Crystal record: Ni6Al2In7 (R3)

This crystal was derived from Ni2In3 (P-3m1) by replacing 22.2% of the In by Al in an ordered pattern.

Structure relaxed by PBE in a DFT program. Relaxed separately: the machine-learned potential PET-OMat-S.

Computing times, on virtual CPUs of a shared Intel Xeon (Granite Rapids) server
Method | k-points | One run
PBE | 5×5×5 | 3.7 min on 1 CPU
PET-OMat-S | n/a | under 1 s on 1 CPU
One run is the wall time to compute the 15-atom cell from scratch, at fixed geometry with those k-points, plus any analysis of its bands, orbitals and charges, which differs between methods.

The density of states is a broadened average over interpolated bands, and can be 20% or more from the value at the Fermi level itself. The properties listed below are for a state with no moment on Ni.

The crystal is trigonal (R3). Its primitive cell in POSCAR format:
Ni6Al2In7
1.0
2.1911 -3.7951 5.2176
2.1911 3.7951 5.2176
-4.3822 0 5.2176
Ni Al In
6 2 7
Direct
0.2794 0.6127 0.946
0.6255 0.9588 0.2921
0.9519 0.2852 0.6186
0.3809 0.058 0.7062
0.7247 0.3729 0.0475
0.0396 0.7142 0.3913
0.1131 0.4464 0.7798
0.7821 0.1155 0.4488
0.4532 0.7866 0.1199
0.547 0.2227 0.8694
0.8894 0.5361 0.2137
0.2027 0.8803 0.556
0.0057 0.0003 0.0046
0.3379 0.3391 0.3336
0.6669 0.6713 0.6724

At 0 K, PET-OMat-S finds no imaginary vibration at the zone centre. Its PBE energy of mixing from Ni2In3 and Ni2Al3 in the P-3m1 structure is +47 meV/atom.

Property | Method and value
Formation energy (eV/atom) | PBE gives −0.215, PET-OMat-S gives −0.223
Volume per atom (Å³) | PBE gives 17.35, PET-OMat-S gives 17.26
Bulk modulus (GPa) | PET-OMat-S gives 100
Density of states within 0.4 eV of E_F (states/eV per atom) | PBE gives 0.35

It has no band gap in PBE.